Crystal record: Na4GaBr5 (I4/m)

Na4GaBr5 was derived from K4GaBr5 (I4) by replacing K by Na.

How was it computed?
HSE06: hybrid DFT (our DFT code), gave the structure
r2SCAN: meta-GGA DFT (our DFT code), relaxed for itself
PBEsol+SOC: plane-wave DFT (GPAW), at the HSE06 geometry
PET-OMat-S: machine-learned potential, relaxed for itself

Computing times, on virtual CPUs of a shared AMD EPYC server
Method | k-points | One run
HSE06 (our DFT code) | 5×5×5 | 53 s on 4 CPUs
r2SCAN (our DFT code) | 5×5×5 | 51 s on 1 CPU
PBEsol+SOC (GPAW) | 5×5×5 | not given
LAK (VASP) | 5×5×5 | not given
TASK (VASP) | 5×5×5 | not given
r2SCAN0 (our DFT code) | 3×3×3 | 49 s on 2 CPUs
HSE06+BSE (VASP) | 4×4×4 | not given
PET-OMat-S | n/a | under 1 s on 1 CPU
One run is the wall time to compute the 10-atom cell from scratch, at fixed geometry with those k-points, plus any analysis of its bands, orbitals and charges, which differs between methods. Semilocal runs correct the energies, forces and stresses of r2SCAN0 (our DFT code) for a coarse k-mesh, and a single run's time leaves them out. The time of a method with +BSE in its name includes its semilocal bands and screening, but not the run whose gap it borrows.

The formation energy's elemental references include the Br2 molecule.

What does the calculation predict?
Property | Method and value
Band gap (eV) | HSE06 gives 3.79, r2SCAN gives 3.29, PBEsol+SOC gives 2.91
Formation energy (eV/atom) | HSE06 gives −1.512, r2SCAN gives −1.626, PET-OMat-S gives −1.478
Volume per atom (Å³) | HSE06 gives 28.03, r2SCAN gives 27.38, PET-OMat-S gives 28.55
Bulk modulus (GPa) | PET-OMat-S gives 19
Harmonic-mean electron mass (m_e) | r2SCAN gives 0.431
Harmonic-mean hole mass (m_e) | r2SCAN gives 0.60
Shear modulus (GPa) | PET-OMat-S gives 10

In HSE06 the gap is nearly direct. Excitons were added by the Bethe-Salpeter equation (HSE06+BSE, in VASP), on r2SCAN bands moved rigidly to the gap of HSE06. In tests, such excitons' binding energies lay 10 to 90% above those of published calculations. The ions are held still. In a polar crystal their screening weakens the real binding, at times severalfold if it is well under 1 eV. The equation's k-mesh and limited bands can put its refractive index 5% off, or 10% near the absorption edge. HSE06's gap is often 1 to 3 eV too narrow in a wide-gap crystal, and about 1 eV in a thin film, which puts the excitons too low by as much, and an index up to 15% too high. In HSE06+BSE, the lowest direct exciton's binding energy is 1.21 eV, the lowest bright exciton's energy is 2.61 eV and the mean refractive index at 589 nm is 2.34. The binding energy counts from the smallest direct gap, and that exciton is bright.

What is known of its stability?
At 0 K, HSE06 finds no imaginary vibration at the zone centre.

Where are the atoms?
data_Na4GaBr5
_symmetry_space_group_name_H-M 'I4/m'
_symmetry_Int_Tables_number 87
_cell_length_a 9.602
_cell_length_b 9.602
_cell_length_c 6.08
_cell_angle_alpha 90
_cell_angle_beta 90
_cell_angle_gamma 90
loop_
_atom_site_label
_atom_site_fract_x
_atom_site_fract_y
_atom_site_fract_z
Na1 0.1038 0.3011 0
Ga1 0 0 0.5
Br1 0 0 0
Br2 0.3943 0.1907 0

Na has 6 Br at 2.97 to 3.06 Å; Ga has 6 Br at 3.04 to 3.14 Å.